Relaxed structures: MoAl5

In MoAl5, one Al atom in 30 (next to 10 Al and 2 Mo) was replaced by Ag or Au. All runs used one cell of 36 atoms, in which the atoms and the lattice relaxed.

MoAl5 (C2/c), relaxed in r2SCAN+D3(BJ)-ATM:
{"group": "C2/c", "cell": {"a": 8.455, "b": 4.88, "c": 9.156, "beta": 107.89}, "sites": [["Al", "4e", 0, 0.4068, 0.25], ["Al", "8f", 0.0811, 0.25, 0.9935], ["Al", "8f", 0.1716, 0.0787, 0.75], ["Mo", "4d", 0.25, 0.25, 0.5]]}

Ag substituting for Al (next to 10 Al and 2 Mo) in MoAl5 (C2/c), 1 in 30, relaxed in r2SCAN:
36
Lattice="7.3469 -4.2506 -0.0209 7.3466 4.2501 0.0233 -2.4475 1.4624 8.778" pbc="T T T"
Mo 4.884 -0.018 0.007
Al 2.452 1.395 0.079
Al 7.36 1.389 0.073
Al 12.246 1.406 0.083
Al 6.578 -2.822 2.181
Al 4.017 -1.388 2.209
Al 8.958 -1.339 2.162
Al 1.609 -0.052 2.219
Al 6.494 -0.047 2.195
Al 11.365 -0.006 2.176
Al 4.112 1.427 2.202
Ag 8.928 1.429 2.198
Al 6.493 2.899 2.202
Al 4.898 -2.797 4.307
Al 2.45 1.462 4.324
Al 7.364 1.464 4.318
Mo 7.354 -1.404 4.39
Al 9.798 0.065 4.445
Mo 4.89 2.875 4.397
Mo 2.496 -1.326 4.466
Al 0.004 0.027 4.457
Al 4.91 0.034 4.456
Al 5.737 -1.412 6.57
Al 8.139 0.014 6.559
Al 3.243 0.056 6.595
Al 0.838 1.469 6.589
Al 5.749 1.49 6.576
Al 10.634 1.491 6.603
Al 3.288 2.836 6.591
Al 8.198 2.829 6.591
Al 5.678 4.283 6.605
Mo 4.908 -2.781 8.748
Al 4.912 0.04 8.701
Al 9.805 0.031 8.701
Mo 7.4 1.396 8.689
Al 7.343 4.255 8.738

Ag substituting for Al (next to 10 Al and 2 Mo) in MoAl5 (C2/c), 1 in 30, relaxed in PBEsol:
36
Lattice="7.3562 -4.2564 -0.0208 7.3558 4.2556 0.0231 -2.4506 1.4641 8.7576" pbc="T T T"
Mo 4.891 -0.019 0.008
Al 2.454 1.396 0.087
Al 7.372 1.39 0.08
Al 12.264 1.407 0.087
Al 6.599 -2.826 2.176
Al 4.015 -1.39 2.203
Al 8.965 -1.326 2.158
Al 1.606 -0.067 2.214
Al 6.499 -0.054 2.19
Al 11.372 -0.007 2.172
Al 4.126 1.429 2.197
Ag 8.944 1.431 2.193
Al 6.498 2.909 2.197
Al 4.907 -2.801 4.293
Al 2.451 1.465 4.307
Al 7.377 1.466 4.3
Mo 7.363 -1.406 4.379
Al 4.915 0.034 4.449
Al 9.81 0.07 4.436
Mo 4.896 2.879 4.386
Mo 2.499 -1.329 4.455
Al 0.004 0.028 4.452
Al 8.141 0.014 6.543
Al 5.749 -1.421 6.555
Al 3.238 0.057 6.579
Al 0.841 1.478 6.577
Al 5.76 1.498 6.56
Al 10.654 1.499 6.586
Al 3.294 2.835 6.575
Al 8.212 2.825 6.575
Al 5.677 4.287 6.591
Mo 4.914 -2.785 8.728
Al 4.919 0.039 8.675
Al 9.816 0.031 8.677
Mo 7.409 1.399 8.67
Al 7.351 4.255 8.716

Ag substituting for Al (next to 10 Al and 2 Mo) in MoAl5 (C2/c), 1 in 30, relaxed in r2SCAN+D3(BJ)-ATM:
36
Lattice="7.3165 -4.2329 -0.0209 7.3159 4.2318 0.0227 -2.4377 1.4557 8.752" pbc="T T T"
Mo 4.864 -0.019 0.007
Al 2.442 1.389 0.076
Al 7.33 1.383 0.071
Al 12.195 1.399 0.08
Al 6.547 -2.811 2.174
Al 4.003 -1.385 2.203
Al 8.921 -1.338 2.156
Al 1.603 -0.048 2.212
Al 6.468 -0.044 2.189
Al 11.32 -0.005 2.169
Al 4.092 1.421 2.195
Ag 8.89 1.422 2.191
Al 6.467 2.883 2.195
Al 4.877 -2.786 4.296
Al 2.439 1.455 4.313
Al 7.334 1.457 4.307
Mo 7.323 -1.399 4.376
Al 0.004 0.027 4.442
Al 4.889 0.034 4.44
Al 9.758 0.064 4.43
Mo 4.869 2.862 4.383
Mo 2.485 -1.321 4.452
Al 8.107 0.014 6.539
Al 5.711 -1.404 6.551
Al 3.232 0.055 6.575
Al 0.833 1.46 6.569
Al 5.724 1.482 6.556
Al 10.588 1.481 6.583
Al 3.272 2.825 6.571
Al 8.162 2.819 6.571
Al 5.656 4.264 6.585
Mo 4.887 -2.77 8.722
Al 4.891 0.04 8.677
Al 9.764 0.03 8.677
Mo 7.368 1.389 8.663
Al 7.312 4.236 8.713

Au substituting for Al (next to 10 Al and 2 Mo) in MoAl5 (C2/c), 1 in 30, relaxed in r2SCAN:
36
Lattice="7.3382 -4.2523 -0.0226 7.3376 4.2514 0.025 -2.4446 1.4663 8.7826" pbc="T T T"
Mo 4.88 -0.02 0.014
Al 2.45 1.393 0.081
Al 7.348 1.388 0.071
Al 12.237 1.405 0.081
Al 6.578 -2.823 2.181
Al 4.01 -1.398 2.214
Al 8.946 -1.334 2.16
Al 1.606 -0.056 2.223
Al 6.489 -0.056 2.197
Al 11.349 0.003 2.173
Al 4.11 1.428 2.204
Au 8.887 1.431 2.198
Al 6.487 2.91 2.203
Al 4.897 -2.797 4.311
Al 2.447 1.466 4.325
Al 7.354 1.468 4.324
Mo 7.343 -1.405 4.395
Al 9.787 0.073 4.44
Mo 4.887 2.877 4.394
Mo 2.498 -1.323 4.471
Al 0.005 0.034 4.463
Al 4.905 0.036 4.458
Al 5.73 -1.41 6.573
Al 8.131 0.018 6.556
Al 3.24 0.063 6.6
Al 0.837 1.472 6.596
Al 5.74 1.493 6.584
Al 10.622 1.492 6.604
Al 3.28 2.841 6.59
Al 8.189 2.833 6.594
Al 5.671 4.282 6.614
Mo 4.901 -2.776 8.746
Al 4.907 0.038 8.704
Al 9.793 0.033 8.703
Mo 7.397 1.397 8.69
Al 7.334 4.254 8.749

Au substituting for Al (next to 10 Al and 2 Mo) in MoAl5 (C2/c), 1 in 30, relaxed in PBEsol:
36
Lattice="7.3486 -4.258 -0.0221 7.3479 4.2567 0.0245 -2.4481 1.4675 8.7624" pbc="T T T"
Mo 4.887 -0.021 0.014
Al 2.453 1.394 0.088
Al 7.359 1.389 0.076
Al 12.256 1.406 0.085
Al 6.599 -2.827 2.176
Al 4.009 -1.399 2.207
Al 8.954 -1.322 2.155
Al 1.603 -0.07 2.219
Al 6.494 -0.063 2.191
Al 11.359 0.001 2.169
Al 4.125 1.43 2.199
Au 8.908 1.433 2.193
Al 6.492 2.92 2.198
Al 4.907 -2.8 4.297
Al 2.449 1.469 4.309
Al 7.365 1.47 4.307
Mo 7.354 -1.407 4.384
Al 9.8 0.077 4.433
Mo 4.894 2.881 4.384
Mo 2.501 -1.327 4.46
Al 0.004 0.034 4.458
Al 4.911 0.035 4.451
Al 8.134 0.017 6.541
Al 5.744 -1.419 6.559
Al 3.236 0.063 6.584
Al 0.841 1.48 6.582
Al 5.751 1.5 6.569
Al 10.644 1.5 6.588
Al 3.286 2.839 6.574
Al 8.205 2.828 6.578
Al 5.672 4.286 6.599
Mo 4.908 -2.781 8.727
Al 4.915 0.037 8.679
Al 9.806 0.033 8.68
Mo 7.407 1.4 8.671
Al 7.344 4.255 8.726

Au substituting for Al (next to 10 Al and 2 Mo) in MoAl5 (C2/c), 1 in 30, relaxed in r2SCAN+D3(BJ)-ATM:
36
Lattice="7.3079 -4.2348 -0.0226 7.307 4.2331 0.0245 -2.4348 1.4599 8.757" pbc="T T T"
Mo 4.859 -0.02 0.014
Al 2.44 1.387 0.078
Al 7.318 1.381 0.068
Al 12.186 1.398 0.078
Al 6.547 -2.811 2.175
Al 3.995 -1.394 2.208
Al 8.91 -1.333 2.153
Al 1.6 -0.051 2.217
Al 6.463 -0.053 2.191
Al 11.305 0.004 2.165
Al 4.09 1.422 2.197
Au 8.851 1.424 2.191
Al 6.462 2.894 2.196
Al 4.877 -2.786 4.301
Al 2.436 1.46 4.315
Al 7.323 1.461 4.314
Mo 7.313 -1.4 4.382
Al 0.004 0.034 4.448
Al 4.884 0.036 4.443
Al 9.746 0.071 4.426
Mo 4.866 2.865 4.381
Mo 2.487 -1.318 4.458
Al 8.099 0.017 6.537
Al 5.705 -1.401 6.554
Al 3.229 0.062 6.581
Al 0.832 1.464 6.576
Al 5.715 1.484 6.565
Al 10.575 1.482 6.584
Al 3.264 2.83 6.571
Al 8.153 2.823 6.575
Al 5.649 4.264 6.595
Mo 4.88 -2.765 8.721
Al 4.886 0.037 8.68
Al 9.753 0.032 8.679
Mo 7.365 1.391 8.664
Al 7.303 4.236 8.724
